Ir4Cu3Ni (Fmm2)

Ir4Cu3Ni was built from IrNi (Pmmn) by replacing 75% of the Ni by Cu in an ordered pattern.

VASP relaxed the cell in r2SCAN, with PBE PAW potentials (Ni, Cu, Ir), a 500 eV cutoff, Gaussian smearing of 0.1 eV. A copy was also relaxed with the machine-learned potential PET-OMat-S.

Computing times, on virtual CPUs of a shared Intel Xeon server
Method | k-points | One run
r2SCAN (VASP) | 9×9×9 | not given
r2SCAN (GPAW) | 9×9×9 | 7.2 min on 8 CPUs
TM (VASP) | 9×9×9 | not given
PET-OMat-S | n/a | under 1 s on 1 CPU
One run is the wall time to compute the 8-atom cell from scratch, at fixed geometry with those k-points, plus any analysis of its bands, orbitals and charges, which differs between methods.

The properties listed below are for a state with no moment on Ni. The density of states is a broadened average over interpolated bands, and can be 20% or more from the value at the Fermi level itself.

The crystal is orthorhombic (Fmm2). Its primitive cell in extended XYZ format, in Å:
8
Lattice="-2.6771 4.3378 0 -2.6771 -4.3378 0 -2.6771 0 4.4905" pbc="T T T"
Cu -5.354 0 0.325
Cu -2.677 0 0.325
Cu -4.016 2.169 4.172
Ni -4.016 -2.169 4.144
Ir -2.669 -2.169 1.905
Ir -2.685 2.169 1.905
Ir -4.016 -0.018 2.592
Ir -6.693 0.018 2.592

Property | r2SCAN | PET-OMat-S
Formation energy (eV/atom) | 0.075 | 0.074
Volume per atom (Å³) | 13.04 | 13.30
Bulk modulus (GPa) | n/a | 228
Density of states within 0.4 eV of E_F (states/eV per atom) | 0.97 | n/a

It has no band gap in r2SCAN, and the states at the Fermi level are mainly Ir d.

At 0 K, PET-OMat-S finds no imaginary vibration in a supercell of 64 atoms. In r2SCAN it is unstable against its elements.